Relaxed structures: MgO8Cl2

In MgO8Cl2, one O atom in 32 (site 4 of 4) was replaced by N, F or S. All runs used one cell of 44 atoms, in which the atoms and the lattice relaxed.

MgO8Cl2 (P21/c), relaxed in r2SCAN:
{"group": "P2_1/c", "cell": {"a": 4.876, "b": 8.484, "c": 7.868, "beta": 119.65}, "sites": [["Cl", "4e", 0.3078, 0.1709, 0.7497], ["Mg", "2a", 0, 0, 0], ["O", "4e", 0.0619, 0.1204, 0.791], ["O", "4e", 0.277, 0.1602, 0.2168], ["O", "4e", 0.2873, 0.0905, 0.5868], ["O", "4e", 0.388, 0.6441, 0.5742]]}

MgO8Cl2 (P21/c), relaxed in PBEsol:
{"group": "P2_1/c", "cell": {"a": 4.912, "b": 8.488, "c": 7.986, "beta": 119.72}, "sites": [["Cl", "4e", 0.3081, 0.1712, 0.7524], ["Mg", "2a", 0, 0, 0], ["O", "4e", 0.0655, 0.1208, 0.7959], ["O", "4e", 0.2753, 0.1591, 0.219], ["O", "4e", 0.2844, 0.0897, 0.5906], ["O", "4e", 0.3859, 0.6453, 0.5742]]}

MgO8Cl2 (P21/c), relaxed in r2SCAN+rVV10:
{"group": "P2_1/c", "cell": {"a": 4.817, "b": 8.477, "c": 7.731, "beta": 119.73}, "sites": [["Cl", "4e", 0.3066, 0.1711, 0.748], ["Mg", "2a", 0, 0, 0], ["O", "4e", 0.0512, 0.1224, 0.7849], ["O", "4e", 0.2828, 0.1596, 0.2167], ["O", "4e", 0.2896, 0.0909, 0.583], ["O", "4e", 0.3895, 0.6422, 0.5701]]}

N substituting for O (site 4 of 4) in MgO8Cl2 (P21/c), 1 in 32, spin-polarized, relaxed in r2SCAN:
44
Lattice="3.8267 -0.0317 -6.905 5.9271 0.0284 6.8744 -4.8747 -8.4857 -0.0208" pbc="T T T"
Mg -1.044 -8.492 -6.897
O -0.506 -7.138 -5.431
O 2.723 -1.023 -5.444
O 1.383 -2.877 -4.915
O 5.746 -0.793 -4.08
O 0.309 -5.477 -4.002
Mg 1.921 -4.264 -3.482
O -1.898 -7.765 -2.856
O 3.493 -3.015 -2.934
O 5.665 -3.29 -2.061
O 2.45 -5.622 -2.009
O 0.736 -3.33 -2.02
Cl 2.472 -7.051 -1.759
Cl -2.406 -7.055 -1.748
Cl -0.576 -2.773 -1.691
Cl 4.326 -2.82 -1.747
O 1.112 -7.472 -1.465
O 4.398 -1.39 -1.514
O 3.273 -7.257 -0.553
O 3.794 -3.494 -0.626
O -1.598 -7.281 -0.549
O -1.105 -3.387 -0.526
Mg 4.877 -0.018 -0.019
O 1.601 -1.202 0.51
O 6.495 -1.207 0.508
O 1.07 -5.027 0.554
O 5.983 -4.996 0.552
O 3.777 -1.067 1.392
O 0.478 -7.129 1.451
Cl 0.541 -5.698 1.677
Cl 5.444 -5.676 1.665
Cl 2.411 -1.457 1.7
Cl 7.29 -1.418 1.718
O 4.082 -5.248 1.94
O 2.389 -2.89 1.919
O -0.803 -5.236 1.983
O 6.757 -0.722 2.822
O 1.364 -5.49 2.868
Mg 2.959 -4.26 3.387
N 4.558 -2.93 3.89
O -0.826 -7.721 4.043
O 3.526 -5.597 4.879
O 2.156 -7.422 5.432
O 5.493 -1.312 5.417

N substituting for O (site 4 of 4) in MgO8Cl2 (P21/c), 1 in 32, spin-polarized, relaxed in PBEsol:
44
Lattice="3.8915 -0.0411 -7.0257 5.9324 0.0365 6.9419 -4.9084 -8.4947 -0.0056" pbc="T T T"
Mg -1.015 -8.509 -7
O 2.782 -1.043 -5.571
O -0.509 -7.171 -5.485
O 1.448 -2.913 -5.035
O 0.352 -5.511 -4.061
Mg 1.957 -4.277 -3.551
O 3.522 -3.008 -3.004
O -1.958 -7.792 -2.856
O 5.72 -3.303 -2.164
O 0.734 -3.309 -2.129
O 2.453 -5.602 -2.021
Cl 2.48 -7.041 -1.774
Cl 4.382 -2.819 -1.825
Cl -0.58 -2.749 -1.751
Cl -2.431 -7.057 -1.738
O 4.474 -1.382 -1.595
O 1.116 -7.46 -1.458
O 3.864 -3.493 -0.69
O 3.302 -7.249 -0.574
O -1.066 -3.369 -0.558
O -1.599 -7.288 -0.548
Mg 4.915 -0.023 -0.048
O 1.608 -1.207 0.5
O 6.539 -1.224 0.463
O 1.027 -5.037 0.58
O 5.996 -5.011 0.554
O 3.817 -1.106 1.338
O 0.456 -7.158 1.487
Cl 0.523 -5.72 1.717
Cl 5.467 -5.692 1.679
Cl 2.444 -1.471 1.68
Cl 7.35 -1.436 1.671
O 2.405 -2.912 1.903
O 4.106 -5.25 1.978
O -0.823 -5.262 2.056
O 1.986 -0.759 2.818
O 6.822 -0.742 2.788
O 1.376 -5.514 2.897
Mg 2.967 -4.262 3.413
N 4.528 -2.904 3.935
O -0.898 -7.704 4.134
O 3.525 -5.585 4.941
O 5.534 -1.274 5.436
O 2.128 -7.385 5.543

N substituting for O (site 4 of 4) in MgO8Cl2 (P21/c), 1 in 32, spin-polarized, relaxed in r2SCAN+rVV10:
44
Lattice="3.7828 -0.0246 -6.7697 5.8527 0.0174 6.7361 -4.8121 -8.479 -0.008" pbc="T T T"
Mg -1.027 -8.479 -6.753
O -0.454 -7.132 -5.315
O 2.724 -1.032 -5.299
O 1.351 -2.878 -4.82
O 5.64 -0.799 -3.979
O 0.269 -5.438 -3.878
Mg 1.901 -4.257 -3.408
O 3.49 -3.033 -2.916
O -1.841 -7.734 -2.819
O 2.452 -5.613 -1.962
O 5.641 -3.248 -1.975
O 0.791 -3.296 -1.92
Cl -2.375 -7.039 -1.712
Cl 2.442 -7.044 -1.727
Cl 4.28 -2.807 -1.705
Cl -0.55 -2.777 -1.644
O 1.069 -7.446 -1.467
O 4.308 -1.374 -1.488
O 3.731 -3.483 -0.593
O -1.601 -7.286 -0.496
O 3.212 -7.271 -0.504
O -1.087 -3.395 -0.484
Mg 4.816 -0.018 -0.019
O 1.079 -5.034 0.532
O 5.915 -4.99 0.527
O 1.603 -1.196 0.461
O 6.438 -1.197 0.468
O 0.509 -7.138 1.44
O 3.753 -1.077 1.407
Cl 0.53 -5.704 1.647
Cl 5.368 -5.679 1.631
Cl 2.377 -1.463 1.673
Cl 7.206 -1.428 1.692
O -0.832 -5.268 1.909
O 3.987 -5.291 1.87
O 2.339 -2.898 1.878
O 6.659 -0.736 2.793
O 1.312 -5.466 2.861
Mg 2.921 -4.26 3.327
N 4.556 -2.972 3.771
O -0.798 -7.722 3.945
O 3.498 -5.588 4.802
O 2.102 -7.415 5.287
O 5.375 -1.318 5.3
